Relaxed structures: HfTi5N6

One point defect at a time was put into HfTi5N6: Ti vacancy (site 1 of 3); Ti vacancy (site 3 of 3). The perfect cell has 48 atoms. Its lattice was held, and the atoms relaxed.

HfTi5N6 (P-3m1), relaxed in PBEsol (VASP):
{"group": "P-3m1", "cell": {"a": 3.014, "c": 14.731}, "sites": [["Hf", "1b", 0, 0, 0.5], ["N", "2c", 0, 0, 0.2449], ["N", "2d", "1/3", "2/3", 0.4092], ["N", "2d", "1/3", "2/3", 0.9183], ["Ti", "1a", 0, 0, 0], ["Ti", "2d", "1/3", "2/3", 0.1637], ["Ti", "2d", "1/3", "2/3", 0.6738]]}

A neutral Ti vacancy (site 1 of 3) in HfTi5N6 (P-3m1), 48-atom cell, relaxed in PBEsol (VASP):
{"group": "P-3m1", "cell": {"a": 6.028, "c": 14.731}, "sites": [["Hf", "1b", 0, 0, 0.5], ["Hf", "3f", 0, 0.5, 0.5], ["N", "2c", 0, 0, 0.2433], ["N", "2d", "1/3", "2/3", 0.0812], ["N", "2d", "1/3", "2/3", 0.5914], ["N", "6i", 0.0029, 0.5014, 0.2443], ["N", "6i", 0.1672, 0.3343, 0.4091], ["N", "6i", 0.1726, 0.3453, 0.9162], ["Ti", "2d", "1/3", "2/3", 0.3241], ["Ti", "2d", "1/3", "2/3", 0.8317], ["Ti", "3e", 0, 0.5, 0], ["Ti", "6i", 0.1623, 0.3247, 0.1586], ["Ti", "6i", 0.1652, 0.3304, 0.6736]]}

A neutral Ti vacancy (site 3 of 3) in HfTi5N6 (P-3m1), 48-atom cell, relaxed in PBEsol (VASP):
{"group": "P3m1", "cell": {"a": 6.028, "c": 14.731}, "sites": [["Hf", "1b", "1/3", "2/3", 0.4957], ["Hf", "3d", 0.3294, 0.1647, 0.5048], ["N", "1a", 0, 0, 0.4115], ["N", "1a", 0, 0, 0.9169], ["N", "1b", "1/3", "2/3", 0.2456], ["N", "1b", "1/3", "2/3", 0.7544], ["N", "1c", "2/3", "1/3", 0.0813], ["N", "1c", "2/3", "1/3", 0.5915], ["N", "3d", 0.0025, 0.5013, 0.9175], ["N", "3d", 0.167, 0.3341, 0.0816], ["N", "3d", 0.1727, 0.3454, 0.5875], ["N", "3d", 0.3336, 0.1668, 0.2453], ["N", "3d", 0.3443, 0.1721, 0.7564], ["N", "3d", 0.5021, 0.0043, 0.4105], ["Ti", "1a", 0, 0, 0.1638], ["Ti", "1b", "1/3", "2/3", 0.9976], ["Ti", "1c", "2/3", "1/3", 0.3277], ["Ti", "1c", "2/3", "1/3", 0.8418], ["Ti", "3d", 0.1626, 0.3252, 0.8311], ["Ti", "3d", 0.1658, 0.3316, 0.3263], ["Ti", "3d", 0.3318, 0.1659, 0.0004], ["Ti", "3d", 0.5001, 0.0002, 0.1637], ["Ti", "3d", 0.5005, 0.0011, 0.6742]]}
